Computed properties of FePtNi6 (Cmcm)

The starting structure is that of Ni3Fe (Pm-3m), with 1/2 of the Fe replaced by Pt in one ordered arrangement.

Method
Structure relaxed by PBEsol in a DFT program. Also run on that structure: r2SCAN. Relaxed separately: the machine-learned potential PET-OMat-S.

Computing times, on virtual CPUs of a shared Intel Xeon (Granite Rapids) server
Method | k-points | One run
PBEsol | 6×6×7 | 2.5 min on 8 CPUs
r2SCAN | 6×6×7 | 2.4 min on 8 CPUs
PET-OMat-S | n/a | under 1 s on 1 CPU
One run is the wall time to compute the 16-atom cell from scratch, at fixed geometry with those k-points, plus any analysis of its bands, orbitals and charges, which differs between methods.

The density of states is a broadened average over interpolated bands, and can be 20% or more from the value at the Fermi level itself. The spins were started parallel, and another order may lie lower. The k-mesh alone can make changes of about 3% in the density of states, so its trend here is hardly resolved.

Structure
data_FePtNi6
_symmetry_space_group_name_H-M 'Cmcm'
_symmetry_Int_Tables_number 63
_cell_length_a 7.103
_cell_length_b 10.023
_cell_length_c 5.021
_cell_angle_alpha 90
_cell_angle_beta 90
_cell_angle_gamma 90
loop_
_atom_site_label
_atom_site_fract_x
_atom_site_fract_y
_atom_site_fract_z
Fe1 0 0.124 0.25
Ni1 0 0.1212 0.75
Ni2 0.25 0.25 0
Ni3 0 0.3709 0.25
Ni4 0.2407 0 0
Pt1 0 0.6249 0.25

Properties
Property | PBEsol | PET-OMat-S | r2SCAN
Formation energy (eV/atom) | −0.060 | −0.071 | n/a
Spin moment per atom (μB) | 0.86 | n/a | 0.99
Volume per atom (Å³) | 11.17 | 11.59 | n/a
Bulk modulus (GPa) | n/a | 189 | n/a
Density of states within 0.4 eV of E_F (states/eV per atom) | 1.17 | n/a | 0.87

It has no band gap in PBEsol, and the states at the Fermi level are mainly Ni d.

Stability
At 0 K, PET-OMat-S finds no imaginary vibration in a supercell of 32 atoms.